Relaxed structures: GeSi5

In GeSi5, one Si atom in 30 (site 2 of 5) was replaced by P, As or Sb. All runs used one cell of 36 atoms, in which the atoms and the lattice relaxed.

GeSi5 (C2/m), relaxed in PBEsol (Quantum ESPRESSO):
{"group": "C2/m", "cell": {"a": 14.357, "b": 3.852, "c": 9.216, "beta": 105.91}, "sites": [["Ge", "4i", 0.1984, 0.5, 0.9638], ["Si", "4i", 0.0347, 0, 0.6306], ["Si", "4i", 0.0746, 0.5, 0.0927], ["Si", "4i", 0.0894, 0, 0.2445], ["Si", "4i", 0.131, 0.5, 0.6968], ["Si", "4i", 0.2429, 0, 0.4237]]}

P substituting for Si (site 2 of 5) in GeSi5 (C2/m), 1 in 30, relaxed in PBEsol (Quantum ESPRESSO):
36
Lattice="-2.4869 0 8.8486 -7.1353 -5.7817 -0.0305 7.1353 -5.7817 0.0305" pbc="T T T"
Ge 4.226 -7.735 0.342
Ge -2.917 -5.782 0.306
Ge 4.226 -3.829 0.342
Si 0.829 -9.644 0.831
Si 0.829 -5.782 0.817
Si 0.829 -1.92 0.831
Si -6.472 -5.782 2.142
Si 0.671 -7.712 2.152
Si 0.671 -3.851 2.152
Si -2.636 -9.643 2.696
Si -2.624 -5.782 2.666
Si -2.636 -1.92 2.696
Si -1.415 -7.7 3.257
Si 5.709 -5.782 3.305
Si -1.415 -3.864 3.257
Si -4.73 -5.782 3.729
Si 2.376 -7.717 3.779
Si 2.376 -3.846 3.779
Si -4.887 -7.696 5.083
Si 2.217 -5.782 5.116
Si -4.887 -3.868 5.083
Si -1.048 -7.704 5.566
Si -8.234 -5.782 5.551
Si -1.048 -3.859 5.566
Si 0.141 -9.638 6.179
P 0.126 -5.782 6.174
Si 0.141 -1.925 6.179
Si -3.14 -7.701 6.674
Si 3.946 -5.782 6.731
Si -3.14 -3.862 6.674
Si -3.3 -9.624 8.02
Si -3.308 -5.782 8.014
Si -3.3 -1.939 8.02
Ge -6.702 -7.7 8.507
Ge -6.702 -3.864 8.507
Ge 0.467 -5.782 8.556

As substituting for Si (site 2 of 5) in GeSi5 (C2/m), 1 in 30, relaxed in PBEsol (Quantum ESPRESSO):
36
Lattice="-2.4956 0 8.8686 -7.1549 -5.7968 -0.0291 7.1549 -5.7968 0.0291" pbc="T T T"
Ge 4.24 -7.759 0.348
Ge -2.926 -5.797 0.307
Ge 4.24 -3.834 0.348
Si 0.829 -9.667 0.833
Si 0.816 -5.797 0.837
Si 0.829 -1.926 0.833
Si -6.488 -5.797 2.147
Si 0.67 -7.735 2.164
Si 0.67 -3.858 2.164
Si -2.634 -9.663 2.692
Si -2.631 -5.797 2.674
Si -2.634 -1.93 2.692
Si -1.424 -7.725 3.257
Si 5.726 -5.797 3.308
Si -1.424 -3.869 3.257
Si -4.744 -5.797 3.74
Si 2.399 -7.745 3.772
Si 2.399 -3.849 3.772
Si -4.908 -7.719 5.091
Si 2.301 -5.797 5.089
Si -4.908 -3.874 5.091
Si -1.099 -7.789 5.563
Si -8.243 -5.797 5.562
Si -1.099 -3.805 5.563
Si 0.14 -9.675 6.191
As 0.13 -5.797 6.192
Si 0.14 -1.919 6.191
Si -3.172 -7.731 6.695
Si 3.981 -5.797 6.744
Si -3.172 -3.862 6.695
Si -3.316 -9.656 8.041
Si -3.316 -5.797 8.03
Si -3.316 -1.938 8.041
Ge -6.724 -7.721 8.527
Ge -6.724 -3.873 8.527
Ge 0.468 -5.797 8.654

Sb substituting for Si (site 2 of 5) in GeSi5 (C2/m), 1 in 30, relaxed in PBEsol (Quantum ESPRESSO):
36
Lattice="-2.5081 0 8.9008 -7.1865 -5.8228 -0.028 7.1865 -5.8228 0.028" pbc="T T T"
Ge -2.939 -5.823 0.311
Ge 4.263 -7.8 0.358
Ge 4.263 -3.846 0.358
Si 0.83 -9.708 0.835
Si 0.83 -1.938 0.835
Si 0.793 -5.823 0.868
Si 0.671 -7.775 2.184
Si -6.509 -5.823 2.151
Si 0.671 -3.871 2.184
Si -2.626 -9.7 2.688
Si -2.642 -5.823 2.69
Si -2.626 -1.945 2.688
Si -1.437 -7.768 3.258
Si 5.758 -5.823 3.315
Si -1.437 -3.877 3.258
Si 2.439 -7.792 3.761
Si -4.765 -5.823 3.757
Si 2.439 -3.854 3.761
Si 2.432 -5.823 5.048
Si -4.941 -7.761 5.103
Si -4.941 -3.885 5.103
Si -1.183 -7.93 5.561
Si -8.254 -5.823 5.579
Si -1.183 -3.716 5.561
Si 0.141 -9.735 6.213
Sb 0.13 -5.823 6.219
Si 0.141 -1.91 6.213
Si -3.225 -7.781 6.729
Si -3.225 -3.864 6.729
Si 4.04 -5.823 6.765
Si -3.339 -9.71 8.074
Si -3.33 -5.823 8.057
Si -3.339 -1.936 8.074
Ge -6.756 -7.758 8.56
Ge -6.756 -3.887 8.56
Ge 0.469 -5.823 8.807
